Relaxed structures: MgPtAs

In MgPtAs, every Mg atom was replaced by Zn or Ag. Each began in the structure of MgPtAs, and the atoms and the lattice relaxed within its symmetry.

MgPtAs (F-43m), relaxed in AM05 (VASP):
{"group": "F-43m", "cell": {"a": 6.041}, "sites": [["As", "4b", 0, 0, 0.5], ["Mg", "4a", 0, 0, 0], ["Pt", "4c", 0.25, 0.25, 0.25]]}

MgPtAs (F-43m), relaxed in N12 (VASP):
{"group": "F-43m", "cell": {"a": 6.019}, "sites": [["As", "4b", 0, 0, 0.5], ["Mg", "4a", 0, 0, 0], ["Pt", "4c", 0.25, 0.25, 0.25]]}

MgPtAs (F-43m), relaxed in SCAN (VASP):
{"group": "F-43m", "cell": {"a": 5.996}, "sites": [["As", "4b", 0, 0, 0.5], ["Mg", "4a", 0, 0, 0], ["Pt", "4c", 0.25, 0.25, 0.25]]}

MgPtAs (F-43m), relaxed in HSE06 (our DFT code):
{"group": "F-43m", "cell": {"a": 6.051}, "sites": [["As", "4b", 0, 0, 0.5], ["Mg", "4a", 0, 0, 0], ["Pt", "4c", 0.25, 0.25, 0.25]]}

MgPtAs (F-43m), relaxed in HSE03+SOC (our DFT code):
{"group": "F-43m", "cell": {"a": 6.051}, "sites": [["As", "4b", 0, 0, 0.5], ["Mg", "4a", 0, 0, 0], ["Pt", "4c", 0.25, 0.25, 0.25]]}

ZnPtAs (F-43m), relaxed in PBEsol (our DFT code):
{"group": "F-43m", "cell": {"a": 5.935}, "sites": [["As", "4b", 0, 0, 0.5], ["Pt", "4c", 0.25, 0.25, 0.25], ["Zn", "4a", 0, 0, 0]]}

ZnPtAs (F-43m), relaxed in AM05 (VASP):
{"group": "F-43m", "cell": {"a": 5.93}, "sites": [["As", "4b", 0, 0, 0.5], ["Pt", "4c", 0.25, 0.25, 0.25], ["Zn", "4a", 0, 0, 0]]}

ZnPtAs (F-43m), relaxed in N12 (VASP):
{"group": "F-43m", "cell": {"a": 5.922}, "sites": [["As", "4b", 0, 0, 0.5], ["Pt", "4c", 0.25, 0.25, 0.25], ["Zn", "4a", 0, 0, 0]]}

ZnPtAs (F-43m), relaxed in SCAN (VASP):
{"group": "F-43m", "cell": {"a": 5.894}, "sites": [["As", "4b", 0, 0, 0.5], ["Pt", "4c", 0.25, 0.25, 0.25], ["Zn", "4a", 0, 0, 0]]}

ZnPtAs (F-43m), relaxed in HSE06 (our DFT code):
{"group": "F-43m", "cell": {"a": 5.961}, "sites": [["As", "4b", 0, 0, 0.5], ["Pt", "4c", 0.25, 0.25, 0.25], ["Zn", "4a", 0, 0, 0]]}

ZnPtAs (F-43m), relaxed in HSE03+SOC (our DFT code):
{"group": "F-43m", "cell": {"a": 5.961}, "sites": [["As", "4b", 0, 0, 0.5], ["Pt", "4c", 0.25, 0.25, 0.25], ["Zn", "4a", 0, 0, 0]]}

AgPtAs (F-43m), unstable to distortion according to a learned potential, relaxed in PBEsol (our DFT code):
{"group": "F-43m", "cell": {"a": 6.088}, "sites": [["Ag", "4a", 0, 0, 0], ["As", "4b", 0, 0, 0.5], ["Pt", "4c", 0.25, 0.25, 0.25]]}

AgPtAs (F-43m), unstable to distortion according to a learned potential, relaxed in N12 (VASP):
{"group": "F-43m", "cell": {"a": 6.091}, "sites": [["Ag", "4a", 0, 0, 0], ["As", "4b", 0, 0, 0.5], ["Pt", "4c", 0.25, 0.25, 0.25]]}

AgPtAs (F-43m), unstable to distortion according to a learned potential, relaxed in SCAN (VASP):
{"group": "F-43m", "cell": {"a": 6.073}, "sites": [["Ag", "4a", 0, 0, 0], ["As", "4b", 0, 0, 0.5], ["Pt", "4c", 0.25, 0.25, 0.25]]}

AgPtAs (F-43m), unstable to distortion according to a learned potential, relaxed in HSE06 (our DFT code):
{"group": "F-43m", "cell": {"a": 6.125}, "sites": [["Ag", "4a", 0, 0, 0], ["As", "4b", 0, 0, 0.5], ["Pt", "4c", 0.25, 0.25, 0.25]]}

AgPtAs (F-43m), unstable to distortion according to a learned potential, relaxed in HSE03+SOC (our DFT code):
{"group": "F-43m", "cell": {"a": 6.128}, "sites": [["Ag", "4a", 0, 0, 0], ["As", "4b", 0, 0, 0.5], ["Pt", "4c", 0.25, 0.25, 0.25]]}

ZnPtAs (F-43m), held on the lattice of MgPtAs, relaxed in r2SCAN (our DFT code):
{"group": "F-43m", "cell": {"a": 6.06}, "sites": [["As", "4b", 0, 0, 0.5], ["Pt", "4c", 0.25, 0.25, 0.25], ["Zn", "4a", 0, 0, 0]]}

ZnPtAs (F-43m), held on the lattice of MgPtAs, relaxed in PBEsol (our DFT code):
{"group": "F-43m", "cell": {"a": 6.046}, "sites": [["As", "4b", 0, 0, 0.5], ["Pt", "4c", 0.25, 0.25, 0.25], ["Zn", "4a", 0, 0, 0]]}

ZnPtAs (F-43m), held on the lattice of MgPtAs, relaxed in N12 (VASP):
{"group": "F-43m", "cell": {"a": 6.019}, "sites": [["As", "4b", 0, 0, 0.5], ["Pt", "4c", 0.25, 0.25, 0.25], ["Zn", "4a", 0, 0, 0]]}

ZnPtAs (F-43m), held on the lattice of MgPtAs, relaxed in SCAN (VASP):
{"group": "F-43m", "cell": {"a": 5.996}, "sites": [["As", "4b", 0, 0, 0.5], ["Pt", "4c", 0.25, 0.25, 0.25], ["Zn", "4a", 0, 0, 0]]}

ZnPtAs (F-43m), held on the lattice of MgPtAs, relaxed in HSE06 (our DFT code):
{"group": "F-43m", "cell": {"a": 6.051}, "sites": [["As", "4b", 0, 0, 0.5], ["Pt", "4c", 0.25, 0.25, 0.25], ["Zn", "4a", 0, 0, 0]]}

ZnPtAs (F-43m), held on the lattice of MgPtAs, relaxed in HSE03+SOC (our DFT code):
{"group": "F-43m", "cell": {"a": 6.051}, "sites": [["As", "4b", 0, 0, 0.5], ["Pt", "4c", 0.25, 0.25, 0.25], ["Zn", "4a", 0, 0, 0]]}
